Computed properties of SnSiSe4 (I-4)

SnSiSe4 was modelled from SnGeSe4 (I-4; itself made from GeSe2 by substitution) by replacing Ge by Si.

r2SCAN: meta-GGA DFT (VASP), gave the structure
GLLB-SC: DFT with a model potential (GPAW), at the r2SCAN geometry
PBE: plane-wave DFT (Quantum ESPRESSO), relaxed for itself
MACE-MPA-0: machine-learned potential, relaxed for itself

Computing times, on virtual CPUs of a shared server
Method | k-points | One run
r2SCAN (VASP) | 6×6×6 | not given
r2SCAN (GPAW) | 6×6×6 | 2.1 min on 4 CPUs
PBE (Quantum ESPRESSO) | 6×6×6 | not given
GLLB-SC (GPAW) | 6×6×6 | 50 s on 2 CPUs
MACE-MPA-0 | n/a | under 1 s on 1 CPU
One run is the wall time to compute the 6-atom cell from scratch, at fixed geometry with those k-points, plus any analysis of its bands, orbitals and charges, which differs between methods.

The crystal is tetragonal (I-4). Its primitive cell in fractional coordinates:
a, b, c = 6.47, 6.47, 6.47 Å; α, β, γ = 124.43°, 124.43°, 82.49°
Si 0.25 0.75 0.5
Se 0.1472 0.6286 0.0396
Se 0.3714 0.411 0.5186
Se 0.8924 0.8528 0.4814
Se 0.589 0.1076 0.9604
Sn 0 0 0

Si has 4 Se at 2.28 Å; Sn has 4 Se at 2.56 Å.

Property | Method and value
Band gap (eV) | r2SCAN gives 1.99, GLLB-SC gives 2.94, PBE gives 1.58
Formation energy (eV/atom) | r2SCAN gives −0.459, PBE gives −0.380, MACE-MPA-0 gives −0.386
Volume per atom (Å³) | r2SCAN gives 29.51, PBE gives 30.85, MACE-MPA-0 gives 30.34
Bulk modulus (GPa) | MACE-MPA-0 gives 15
Harmonic-mean electron mass (m_e) | r2SCAN gives 0.807

In r2SCAN the gap is indirect; the valence edge is mainly Se p; the conduction edge is mainly Se p and Sn s.

At 0 K, MACE-MPA-0 finds no imaginary vibration in a supercell of 48 atoms.